Computed properties of LuNbS6 (Pm)

The starting structure is that of TiS3 (P2_1/m), with Ti replaced by equal parts of Lu and Nb in one ordered arrangement.

VASP relaxed the cell in PBE+D3(BJ), with PBE PAW potentials (S, Nb_sv, Lu_3), a 450 eV cutoff, Gaussian smearing of 0.02 eV. A copy was also relaxed with the machine-learned potential SevenNet-l3i5+D3(BJ).

Computing times, on virtual CPUs of a shared server
Method | k-points | One run
PBE+D3(BJ) (VASP) | 5×8×3 | 2.2 min on 1 CPU
SevenNet-l3i5+D3(BJ) | n/a | under 1 s on 1 CPU
One run is the wall time to compute the 8-atom cell from scratch, at fixed geometry with those k-points, plus any analysis of its bands, orbitals and charges, which differs between methods.

The formation energy's elemental references include the S8 molecule.

The crystal is monoclinic, Pm (No. 6), with a = 5.053 Å, b = 3.474 Å, c = 9.008 Å, β = 96.6°. Its sites are S 1b (0.869, 1/2, 0.143), 1a (0.124, 0, 0.834), 1a (0.244, 0, 0.457), 1b (0.769, 1/2, 0.571), 1a (0.525, 0, 0.829), 1b (0.462, 1/2, 0.158); Nb 1b (0.285, 1/2, 0.659); Lu 1a (0.722, 0, 0.348). Lu has 8 S at 2.65 to 2.71 Å; Nb has 8 S at 2.50 to 2.65 Å.

At 0 K, PBE+D3(BJ) finds no imaginary vibration at the zone centre, though SevenNet-l3i5+D3(BJ) finds it unstable, with imaginary vibration in a supercell of 32 atoms (down to 42i cm⁻¹).

Formation energy (eV/atom): PBE+D3(BJ) gives −1.144, SevenNet-l3i5+D3(BJ) gives −1.128
Volume per atom (Å³): PBE+D3(BJ) gives 19.63, SevenNet-l3i5+D3(BJ) gives 19.69
Bulk modulus (GPa): SevenNet-l3i5+D3(BJ) gives 39
Highest TO phonon at Γ (cm⁻¹): PBE+D3(BJ) gives 550, SevenNet-l3i5+D3(BJ) gives 515

It has no band gap in PBE+D3(BJ).